Relaxed structures: TaCo2

In TaCo2, every Ta atom was replaced by Mn, Mo or W. Each began in the structure of TaCo2, and the atoms and the lattice relaxed within its symmetry.

TaCo2 (Fd-3m), spin-polarized, relaxed in LDA (GPAW):
{"group": "Fd-3m", "origin": 2, "cell": {"a": 6.59}, "sites": [["Co", "16d", 0, 0, 0.5], ["Ta", "8a", 0.125, 0.125, 0.125]]}

TaCo2 (Fd-3m), spin-polarized, relaxed in MS0 (VASP):
{"group": "Fd-3m", "origin": 2, "cell": {"a": 6.721}, "sites": [["Co", "16d", 0, 0, 0.5], ["Ta", "8a", 0.125, 0.125, 0.125]]}

MnCo2 (Fd-3m), spin-polarized, relaxed in LDA (GPAW):
{"group": "Fd-3m", "origin": 2, "cell": {"a": 6.432}, "sites": [["Co", "16d", 0, 0, 0.5], ["Mn", "8a", 0.125, 0.125, 0.125]]}

MnCo2 (Fd-3m), spin-polarized, relaxed in MS0 (VASP):
{"group": "Fd-3m", "origin": 2, "cell": {"a": 6.609}, "sites": [["Co", "16d", 0, 0, 0.5], ["Mn", "8a", 0.125, 0.125, 0.125]]}

MnCo2 (Fd-3m), spin-polarized, relaxed in r2SCAN+rVV10 (our DFT code):
{"group": "Fd-3m", "origin": 2, "cell": {"a": 6.622}, "sites": [["Co", "16d", 0, 0, 0.5], ["Mn", "8a", 0.125, 0.125, 0.125]]}

MoCo2 (Fd-3m), spin-polarized, relaxed in r2SCAN (our DFT code):
{"group": "Fd-3m", "origin": 2, "cell": {"a": 6.665}, "sites": [["Co", "16d", 0, 0, 0.5], ["Mo", "8a", 0.125, 0.125, 0.125]]}

MoCo2 (Fd-3m), spin-polarized, relaxed in MS0 (VASP):
{"group": "Fd-3m", "origin": 2, "cell": {"a": 6.643}, "sites": [["Co", "16d", 0, 0, 0.5], ["Mo", "8a", 0.125, 0.125, 0.125]]}

MoCo2 (Fd-3m), spin-polarized, relaxed in r2SCAN+rVV10 (our DFT code):
{"group": "Fd-3m", "origin": 2, "cell": {"a": 6.644}, "sites": [["Co", "16d", 0, 0, 0.5], ["Mo", "8a", 0.125, 0.125, 0.125]]}

MoCo2 (Fd-3m), spin-polarized, relaxed in HSE06 (our DFT code):
{"group": "Fd-3m", "origin": 2, "cell": {"a": 6.695}, "sites": [["Co", "16d", 0, 0, 0.5], ["Mo", "8a", 0.125, 0.125, 0.125]]}

WCo2 (Fd-3m), spin-polarized, unstable to distortion according to a learned potential, relaxed in MS0 (VASP):
{"group": "Fd-3m", "origin": 2, "cell": {"a": 6.622}, "sites": [["Co", "16d", 0, 0, 0.5], ["W", "8a", 0.125, 0.125, 0.125]]}

WCo2 (Fd-3m), spin-polarized, unstable to distortion according to a learned potential, relaxed in r2SCAN+rVV10 (our DFT code):
{"group": "Fd-3m", "origin": 2, "cell": {"a": 6.633}, "sites": [["Co", "16d", 0, 0, 0.5], ["W", "8a", 0.125, 0.125, 0.125]]}

WCo2 (Fd-3m), held on the lattice of TaCo2, spin-polarized, relaxed in r2SCAN (our DFT code):
{"group": "Fd-3m", "origin": 2, "cell": {"a": 6.754}, "sites": [["Co", "16d", 0, 0, 0.5], ["W", "8a", 0.125, 0.125, 0.125]]}

WCo2 (Fd-3m), held on the lattice of TaCo2, spin-polarized, relaxed in PBEsol (our DFT code):
{"group": "Fd-3m", "origin": 2, "cell": {"a": 6.643}, "sites": [["Co", "16d", 0, 0, 0.5], ["W", "8a", 0.125, 0.125, 0.125]]}

WCo2 (Fd-3m), held on the lattice of TaCo2, spin-polarized, relaxed in LDA (GPAW) (doubtful):
{"group": "Fd-3m", "origin": 2, "cell": {"a": 6.59}, "sites": [["Co", "16d", 0, 0, 0.5], ["W", "8a", 0.125, 0.125, 0.125]]}

WCo2 (Fd-3m), held on the lattice of TaCo2, spin-polarized, relaxed in MS0 (VASP):
{"group": "Fd-3m", "origin": 2, "cell": {"a": 6.721}, "sites": [["Co", "16d", 0, 0, 0.5], ["W", "8a", 0.125, 0.125, 0.125]]}

WCo2 (Fd-3m), held on the lattice of TaCo2, spin-polarized, relaxed in r2SCAN+rVV10 (our DFT code):
{"group": "Fd-3m", "origin": 2, "cell": {"a": 6.733}, "sites": [["Co", "16d", 0, 0, 0.5], ["W", "8a", 0.125, 0.125, 0.125]]}

WCo2 (Fd-3m), held on the lattice of TaCo2, spin-polarized, relaxed in HSE06 (our DFT code):
{"group": "Fd-3m", "origin": 2, "cell": {"a": 6.876}, "sites": [["Co", "16d", 0, 0, 0.5], ["W", "8a", 0.125, 0.125, 0.125]]}
